Crystal record: NiNbMo2 (Fm-3m)

NiNbMo2 was modelled from TiTaMo2 (Fm-3m; itself made from TiWMo2 by substitution) by replacing Ta by Nb, then replacing Ti by Ni.

The geometry is from PBE (420 eV cutoff) under symmetry constraints. Values from the machine-learned potential MACE-MPA-0 and r2SCAN follow a separate relaxation.

Computing times, on virtual CPUs of a shared Intel Xeon (Granite Rapids) server
Method | k-points | One run
PBE | 9×9×9 | 12 s on 1 CPU
r2SCAN | 9×9×9 | 8.4 s on 1 CPU
MACE-MPA-0 | n/a | under 1 s on 1 CPU
One run is the wall time to compute the 4-atom cell from scratch, at fixed geometry with those k-points, plus any analysis of its bands, orbitals and charges, which differs between methods.

The density of states is a broadened average over interpolated bands, and can be 20% or more from the value at the Fermi level itself. The properties listed below are for a state with no moment on Ni. The Fermi velocity is from interpolated bands, which at times puts it 10 to 20% too low.

{"space_group": "Fm-3m (No. 225)", "abc_angstrom": [6.243, 6.243, 6.243], "angles": [90, 90, 90], "sites": [["Ni", "4b", 0, 0, 0.5], ["Mo", "8c", 0.25, 0.25, 0.25], ["Nb", "4a", 0, 0, 0]]}

Property | PBE | MACE-MPA-0 | r2SCAN
Formation energy (eV/atom) | 0.213 | 0.226 | 0.259
Volume per atom (Å³) | 15.20 | 15.05 | 14.96
Bulk modulus (GPa) | 209 | 231 | 221
Density of states at E_F (states/eV per atom) | 1.72 | n/a | 1.59
Shear modulus (GPa) | 42 | 34 | 46
Highest phonon at Γ (cm⁻¹) | 224 | 184 | 232
Mean Fermi velocity (10⁵ m/s) | 2.1 | n/a | 2.3

It has no band gap in PBE, and the states at the Fermi level are mainly Mo d and Ni d. With 12×12×12 k-points in place of 9×9×9, PBE gives a mean Fermi velocity of 2.5 × 10⁵ m/s.

At 0 K, PBE finds no imaginary vibration at the zone centre. In PBE it is unstable against its elements.